Crystal record: PbLaFeSnO6 (Pc)

PbLaFeSnO6 was modelled from SrLaFeSnO6 (Pc) by replacing Sr by Pb.

HSE06: hybrid DFT (our DFT code), gave the structure
r2SCAN: meta-GGA DFT (our DFT code), relaxed for itself

Computing times, on virtual CPUs of a shared AMD EPYC server
Method | k-points | One run
HSE06 (our DFT code) | 2×2×2 | 87 s on 2 CPUs
r2SCAN (our DFT code) | 4×4×3 | 2.1 min on 2 CPUs
r2SCAN+rVV10 (our DFT code) | 4×4×3 | 75 s on 2 CPUs
MS0 (VASP) | 4×4×3 | not given
CAM-B3LYP (our DFT code) | 3×3×2 | 3.4 min on 2 CPUs
PBEsol+DMFT (w2dynamics) | 6×6×4 | not given
One run is the wall time to compute the 20-atom cell from scratch, at fixed geometry with those k-points, plus any analysis of its bands, orbitals and charges, which differs between methods. Semilocal runs correct the energies, forces and stresses of HSE06 (our DFT code) and CAM-B3LYP (our DFT code) for a coarse k-mesh, and a single run's time leaves them out. DMFT's k-points and times are for primitive cells, which can have fewer atoms, and one run covers its bands and all the iterations of its loop.

Spin-orbit coupling is left out of the properties listed below, though the crystal holds Pb. The HSE06 k-mesh is coarse, which can put its gap about 0.1 eV off. Bulk PbLaFeSnO6 was computed with parallel spins. At its relaxed geometry under PBEsol, one antiparallel start ends about 65 meV per magnetic atom lower, so the moment, gap and stability given are not the ground state's.

Method | Band gap (eV) | Formation energy (eV/atom) | Spin moment per atom (μB) | Volume per atom (Å³)
HSE06 | 2.79 | −2.023 | 0.50 | 12.85
r2SCAN | 1.55 | −2.152 | 0.50 | 12.92

CAM-B3LYP typically makes a semiconductor's gap 2.5 eV too wide. The hybrid CAM-B3LYP in our DFT code disagrees on the band gap, giving 5.73 eV. PBEsol in our DFT code disagrees on the band gap, giving 0.50 eV. Dynamical mean-field theory (PBEsol+DMFT in w2dynamics; U = 7.2 eV and J = 0.82 eV on Fe d; a static U of 8 eV on O p; no 4f states) describes the paramagnet at 600 K. Such results depend on U and J, and a gap is typically 0.6 eV off. The paramagnet is an insulator, whose states are 41% Fe d just below the gap and 64% just above. It has a gap of about 3.9 eV and unscreened d moments of up to 4.7 μB.

At 0 K, PBEsol in our DFT code finds no imaginary vibration at the zone centre.

The crystal is monoclinic (Pc). Its primitive cell in extended XYZ format, in Å:
20
Lattice="5.6505 0 -0.001 0 5.6914 0 -5.6294 0 7.9917" pbc="T T T"
O 4.406 2.707 1.704
O 1.591 2.985 5.699
O 1.22 0.209 5.651
O 4.034 5.482 1.655
O -1.213 2.704 6.292
O 1.602 2.987 2.296
O 1.23 0.253 2.339
O -1.585 5.438 6.335
O 2.507 1.557 0.021
O -0.308 4.135 4.017
O -2.297 1.402 3.983
O -5.112 4.29 7.979
Fe 2.869 1.386 2.003
Fe 0.054 4.306 5.999
Pb 0.006 1.364 0.007
Pb -2.809 4.327 4.003
Sn -2.773 1.379 5.99
Sn 0.042 4.313 1.994
La 0.105 1.657 4.003
La 2.919 4.034 0.007